Relaxed structures: Ga2Te3

In Ga2Te3, every Ga atom was replaced by Al or In. Each began in the structure of Ga2Te3, and the atoms and the lattice relaxed within its symmetry.

Ga2Te3 (Cc), relaxed in LDA (Quantum ESPRESSO):
{"group": "Cc", "cell": {"a": 12.298, "b": 7.087, "c": 7.83, "beta": 120.34}, "sites": [["Ga", "4a", 0.2955, 0.4378, 0.8742], ["Ga", "4a", 0.4588, 0.0884, 0.3721], ["Te", "4a", 0.0145, 0.0869, 0.0324], ["Te", "4a", 0.1582, 0.3731, 0.4875], ["Te", "4a", 0.3121, 0.0802, 0.9848]]}

Al2Te3 (Cc), relaxed in LDA (Quantum ESPRESSO):
{"group": "Cc", "cell": {"a": 12.419, "b": 7.151, "c": 7.871, "beta": 120.46}, "sites": [["Al", "4a", 0.2965, 0.4347, 0.8787], ["Al", "4a", 0.4577, 0.093, 0.3731], ["Te", "4a", 0.012, 0.0823, 0.0231], ["Te", "4a", 0.1583, 0.3832, 0.4906], ["Te", "4a", 0.3145, 0.0783, 0.9855]]}

In2Te3 (Cc), relaxed in LDA (Quantum ESPRESSO):
{"group": "Cc", "cell": {"a": 12.793, "b": 7.419, "c": 8.233, "beta": 120.61}, "sites": [["In", "4a", 0.0413, 0.4125, 0.1247], ["In", "4a", 0.2035, 0.0644, 0.6274], ["Te", "4a", 0.197, 0.4258, 0.5164], ["Te", "4a", 0.3428, 0.1416, 0.0182], ["Te", "4a", 0.4763, 0.4186, 0.4622]]}

In2Te3 (Cc), held on the lattice of Ga2Te3, relaxed in LDA (Quantum ESPRESSO):
{"group": "Cc", "cell": {"a": 12.297, "b": 7.087, "c": 7.83, "beta": 120.34}, "sites": [["In", "4a", 0.2945, 0.4465, 0.8602], ["In", "4a", 0.4617, 0.0828, 0.3839], ["Te", "4a", 0.0326, 0.0752, 0.0516], ["Te", "4a", 0.1533, 0.334, 0.4696], ["Te", "4a", 0.297, 0.0806, 0.9856]]}
